Relaxed structures: MgGeN2

Films of MgGeN2 with (11-20) faces were cut to different thicknesses. Each has the bulk's composition, and bare surfaces. Indices refer to the conventional cell of the ordered crystal (P3m1). The in-plane lattice was held at the bulk's, and all atoms relaxed.

The (11-20) surface of MgGeN2 (P3m1), 4.8 Å film, relaxed in PBEsol (VASP):
12
Lattice="5.3691 0 0 0 5.5583 0 0 0 16.2091" pbc="T T F"
N 4.561 2.837 6.346
Mg 0.015 0.998 6.519
N 2.039 0.96 6.608
Ge 2.887 2.557 6.696
Ge 2.766 0.013 8.105
N 4.574 0.049 8.105
N 2.084 3.729 8.105
Mg 5.289 3.737 8.105
Ge 2.887 2.557 9.513
N 2.039 0.96 9.601
Mg 0.015 0.998 9.69
N 4.561 2.837 9.863

The (11-20) surface of MgGeN2 (P3m1), 6.4 Å film, relaxed in PBEsol (VASP):
16
Lattice="5.3691 0 0 0 5.5583 0 0 0 17.8136" pbc="T T F"
N 4.557 2.819 6.288
Mg 0.002 1.001 6.524
N 2 1.01 6.735
Ge 2.913 2.58 6.77
Mg 5.315 3.699 8.026
Ge 2.797 5.54 8.048
N 4.586 0.018 8.078
N 2.098 3.713 8.075
N 2.098 0.934 9.739
N 4.586 2.797 9.736
Mg 5.315 0.92 9.787
Ge 2.797 2.761 9.765
Ge 2.913 5.359 11.043
N 2 3.789 11.078
Mg 0.002 3.781 11.29
N 4.557 0.04 11.526

The (11-20) surface of MgGeN2 (P3m1), 8.0 Å film, relaxed in PBEsol (VASP):
20
Lattice="5.3691 0 0 0 5.5583 0 0 0 19.4182" pbc="T T F"
N 4.539 2.832 6.264
Mg 5.366 1.008 6.477
N 1.987 1.014 6.747
Ge 2.91 2.567 6.776
N 4.59 0.014 8.01
Mg 5.311 3.705 8.005
Ge 2.805 0.002 8.091
N 2.097 3.718 8.134
N 2.132 0.889 9.709
Mg 5.321 0.891 9.709
Ge 2.824 2.757 9.709
N 4.608 2.798 9.709
Ge 2.805 0.002 11.327
N 2.097 3.718 11.284
N 4.59 0.014 11.408
Mg 5.311 3.705 11.414
Ge 2.91 2.567 12.642
N 1.987 1.014 12.672
Mg 5.366 1.008 12.941
N 4.539 2.832 13.154

The (11-20) surface of MgGeN2 (P3m1), 9.6 Å film, relaxed in PBEsol (VASP):
24
Lattice="5.3691 0 0 0 5.5583 0 0 0 21.0227" pbc="T T F"
N 4.521 2.832 6.238
Mg 5.351 1.016 6.474
N 1.963 1.035 6.804
Ge 2.906 2.58 6.798
N 4.58 0.008 7.998
Mg 5.318 3.704 7.969
N 2.095 3.725 8.143
Ge 2.8 5.554 8.102
N 4.622 2.78 9.645
Mg 5.328 0.888 9.684
Ge 2.847 2.766 9.739
N 2.125 0.903 9.76
N 2.125 3.682 11.262
Mg 5.328 3.667 11.338
Ge 2.847 5.545 11.284
N 4.622 0.001 11.378
N 2.095 0.946 12.88
Ge 2.8 2.775 12.921
N 4.58 2.787 13.025
Mg 5.318 0.925 13.053
N 1.963 3.814 14.219
Ge 2.906 5.359 14.224
Mg 5.351 3.795 14.548
N 4.521 0.053 14.785
